Relaxed structures: La2O3

Films of La2O3 with (0001) faces were cut to different thicknesses. Each has the bulk's composition, and bare surfaces. The in-plane lattice was held at the bulk's, and all atoms relaxed.

The (0001) surface of La2O3 (P-3m1), 6.2 Å film, relaxed in PBE (Quantum ESPRESSO):
5
Lattice="3.9437 0 0 -1.9719 3.4154 0 0 0 17.3851" pbc="T T F"
O 0 2.277 6.544
La 1.972 1.138 7.165
O 0 0 8.693
La 0 2.277 10.22
O 1.972 1.138 10.841

The (0001) surface of La2O3 (P-3m1), 12.4 Å film, relaxed in PBE (Quantum ESPRESSO):
10
Lattice="3.9437 0 0 -1.9719 3.4154 0 0 0 23.5675" pbc="T T F"
O 0 2.277 6.538
La 1.972 1.138 7.158
O 0 0 8.699
La 0 2.277 10.219
O 1.972 1.138 10.885
O 0 2.277 12.683
La 1.972 1.138 13.348
O 0 0 14.868
La 0 2.277 16.41
O 1.972 1.138 17.03

The (0001) surface of La2O3 (P-3m1), 18.5 Å film, relaxed in PBE (Quantum ESPRESSO):
15
Lattice="3.9437 0 0 -1.9719 3.4154 0 0 0 29.7499" pbc="T T F"
O 0 2.277 6.532
La 1.972 1.138 7.152
O 0 0 8.693
La 0 2.277 10.213
O 1.972 1.138 10.879
O 0 2.277 12.677
La 1.972 1.138 13.342
O 0 0 14.875
La 0 2.277 16.408
O 1.972 1.138 17.073
O 0 2.277 18.871
La 1.972 1.138 19.537
O 0 0 21.057
La 0 2.277 22.598
O 1.972 1.138 23.218
